Relaxed structures: PdSeS

Biaxial strain was applied to PdSeS in the (010) plane. Positive strain is tensile. Indices refer to the conventional cell of the ordered crystal (P21/c). The atoms and the rest of the lattice relaxed, so that the only stress is the imposed one.

PdSeS (P21/c), -0.8% biaxial strain in the (010) plane, relaxed in PBEsol (VASP):
{"group": "P2_1/c", "cell": {"a": 5.624, "b": 7.805, "c": 5.531, "beta": 90.62}, "sites": [["Pd", "2a", 0, 0, 0], ["Pd", "2d", 0.5, 0, 0.5], ["S", "4e", 0.3864, 0.575, 0.6079], ["Se", "4e", 0.1128, 0.1058, 0.6059]]}

PdSeS (P21/c), -1.6% biaxial strain in the (010) plane, relaxed in PBEsol (VASP):
{"group": "P2_1/c", "cell": {"a": 5.579, "b": 7.946, "c": 5.487, "beta": 90.62}, "sites": [["Pd", "2a", 0, 0, 0], ["Pd", "2d", 0.5, 0, 0.5], ["S", "4e", 0.387, 0.5759, 0.6063], ["Se", "4e", 0.1111, 0.1065, 0.6034]]}

PdSeS (P21/c), -2.4% biaxial strain in the (010) plane, relaxed in PBEsol (VASP):
{"group": "P2_1/c", "cell": {"a": 5.534, "b": 8.083, "c": 5.442, "beta": 90.62}, "sites": [["Pd", "2a", 0, 0, 0], ["Pd", "2d", 0.5, 0, 0.5], ["S", "4e", 0.3878, 0.577, 0.6048], ["Se", "4e", 0.1094, 0.1071, 0.6013]]}

PdSeS (P21/c), -2.4% biaxial strain in the (010) plane, other dimensions held, relaxed in PBEsol (VASP):
{"group": "P2_1/c", "cell": {"a": 5.534, "b": 7.684, "c": 5.442, "beta": 90.62}, "sites": [["Pd", "2a", 0, 0, 0], ["Pd", "2d", 0.5, 0, 0.5], ["S", "4e", 0.3885, 0.5807, 0.6048], ["Se", "4e", 0.1096, 0.1122, 0.6014]]}
